Cubic Rb3AlH6 from first principles

Rb3AlH6 was built from K3AlH6 (Fm-3m) by replacing K by Rb.

We optimised the atoms and lattice with plane-wave HSE06 in VASP, keeping the symmetry. We then ran PBEsol+SOC (GPAW) on the result. For comparison we relaxed it with r2SCAN (VASP) and the machine-learned potential MACE-MPA-0+D3(BJ).

Computing times, on virtual CPUs of a shared Intel Xeon server
Method | k-points | One run
HSE06 (VASP) | 5×5×5 | not given
r2SCAN (VASP) | 5×5×5 | not given
PBEsol+SOC (GPAW) | 5×5×5 | 53 s on 2 CPUs
MS2 (GPAW) | 5×5×5 | 84 s on 2 CPUs
MS1 (VASP) | 5×5×5 | not given
DD-r2SCANH (VASP) | 3×3×3 | not given
MACE-MPA-0+D3(BJ) | n/a | under 1 s on 1 CPU
One run is the wall time to compute the 10-atom cell from scratch, at fixed geometry with those k-points, plus any analysis of its bands, orbitals and charges, which differs between methods. One run of DD-r2SCANH (VASP) leaves out the run for its permittivity.

Band gap (eV): HSE06 gives 3.73, r2SCAN gives 3.32, PBEsol+SOC gives 2.45
Formation energy (eV/atom): HSE06 gives −0.224, r2SCAN gives −0.293, MACE-MPA-0+D3(BJ) gives −0.302
Volume per atom (Å³): HSE06 gives 17.26, r2SCAN gives 17.04, MACE-MPA-0+D3(BJ) gives 16.10
Bulk modulus (GPa): MACE-MPA-0+D3(BJ) gives 22
Harmonic-mean electron mass (m_e): r2SCAN gives 0.379
Shear modulus (GPa): MACE-MPA-0+D3(BJ) gives 10
Debye temperature from elasticity (K): MACE-MPA-0+D3(BJ) gives 247

In HSE06 the gap is indirect; the conduction edge is mainly Al s and Rb s. The hybrid DD-r2SCANH in the program VASP disagrees on the band gap, giving 5.15 eV.

At 0 K, PBEsol in the program VASP finds it unstable, with imaginary vibration at the zone centre (down to 171i cm⁻¹).

{"space_group": "Fm-3m (No. 225)", "abc_angstrom": [8.839, 8.839, 8.839], "angles": [90, 90, 90], "sites": [["H", "24e", 0, 0, 0.2997], ["Al", "4b", 0, 0, 0.5], ["Rb", "4a", 0, 0, 0], ["Rb", "8c", 0.25, 0.25, 0.25]]}

Al has 6 H at 1.77 Å.